Monoclinic SnGeSeTe from first principles

The starting structure is that of GeTe (Pnma), with 1/2 of the Te replaced by Se and 1/2 of the Ge replaced by Sn in one ordered arrangement.

Method
rev-vdW-DF2: plane-wave DFT (VASP), gave the structure
HSE06@PBE: hybrid DFT (GPAW), at the rev-vdW-DF2 geometry
GLLB-SC: DFT with a model potential (GPAW), at the rev-vdW-DF2 geometry

Computing times, on virtual CPUs of a shared server
Method | k-points | One run
rev-vdW-DF2 (VASP) | 6×6×2 | not given
GLLB-SC (GPAW) | 6×6×2 | 2.4 min on 2 CPUs
HSE06@PBE (GPAW) | 3×4×1 | 53 s on 2 CPUs
One run is the wall time to compute the 8-atom cell from scratch, at fixed geometry with those k-points, plus any analysis of its bands, orbitals and charges, which differs between methods.

The HSE06@PBE k-mesh misses a band edge, which was reached by a step of 0.37 eV along the rev-vdW-DF2 bands. Spin-orbit coupling is left out of the properties listed below, though the crystal holds Te. In rev-vdW-DF2, the conduction edge lies off the points of symmetry and was only roughly located, which at times puts the electron mass 10% or more off.

Properties
Property | Method and value
Band gap (eV) | rev-vdW-DF2 gives 0.42, HSE06@PBE gives 0.84, GLLB-SC gives 0.77
Formation energy (eV/atom) | rev-vdW-DF2 gives −0.220
Volume per atom (Å³) | rev-vdW-DF2 gives 28.14
Harmonic-mean electron mass (m_e) | rev-vdW-DF2 gives 0.192

In rev-vdW-DF2 the gap is nearly direct; the valence edge is mainly Te p and Sn s.

Structure
The crystal is monoclinic (P21/m). Its primitive cell in JSON:
{"lattice_angstrom": [[4.7432, 0.0, -0.0204], [0.0, 4.149, 0.0], [-0.0541, 0.0, 11.4377]], "species": ["Ge", "Ge", "Se", "Se", "Sn", "Sn", "Te", "Te"], "fractional": [[0.1457, 0.75, 0.1003], [0.8543, 0.25, 0.8997], [0.5125, 0.75, 0.8673], [0.4875, 0.25, 0.1327], [0.4226, 0.75, 0.6265], [0.5774, 0.25, 0.3735], [0.0143, 0.75, 0.3411], [0.9857, 0.25, 0.6589]]}